Computed properties of RuNi2Cu (P-6m2)

The starting structure is that of Cu (P6_3/mmc), with 1/2 of the Cu replaced by Ni and 1/4 of the Cu replaced by Ru in one ordered arrangement.

How was it computed?
GPAW relaxed the cell in PBEsol, with GPAW's PBE PAW data sets, plane waves to 650 eV, Gaussian smearing of 0.1 eV. That geometry also served for r2SCAN (VASP). A copy was also relaxed with the machine-learned potential MACE-MPA-0.

Computing times, on virtual CPUs of a shared server
Method | k-points | One run
PBEsol (GPAW) | 16×16×5 | 2.1 min on 2 CPUs
r2SCAN (VASP) | 16×16×5 | not given
MACE-MPA-0 | n/a | under 1 s on 1 CPU
One run is the wall time to compute the 4-atom cell from scratch, at fixed geometry with those k-points, plus any analysis of its bands, orbitals and charges, which differs between methods.

The density of states is a broadened average over interpolated bands, and can be 20% or more from the value at the Fermi level itself. The properties listed below are for a state with no moment on Ni. The Fermi velocity is from interpolated bands, which at times puts it 10 to 20% too low.

Where are the atoms?
Hexagonal, P-6m2 (No. 187), with a = 2.566 Å, c = 8.103 Å
Ni 2g (0, 0, 0.251)
Cu 1f (2/3, 1/3, 1/2)
Ru 1e (2/3, 1/3, 0)

What does the calculation predict?
Property | Method and value
Formation energy (eV/atom) | PBEsol gives 0.099, MACE-MPA-0 gives 0.109
Volume per atom (Å³) | PBEsol gives 11.55, MACE-MPA-0 gives 12.03
Bulk modulus (GPa) | MACE-MPA-0 gives 185
Density of states at E_F (states/eV per atom) | PBEsol gives 0.99, r2SCAN gives 0.90
Mean Fermi velocity (10⁵ m/s) | PBEsol gives 3.4, r2SCAN gives 3.7

It has no band gap in PBEsol, and the states at the Fermi level are mainly Ni d and Ru d.

What is known of its stability?
At 0 K, MACE-MPA-0 finds no imaginary vibration in a supercell of 64 atoms. In PBEsol it is unstable against its elements.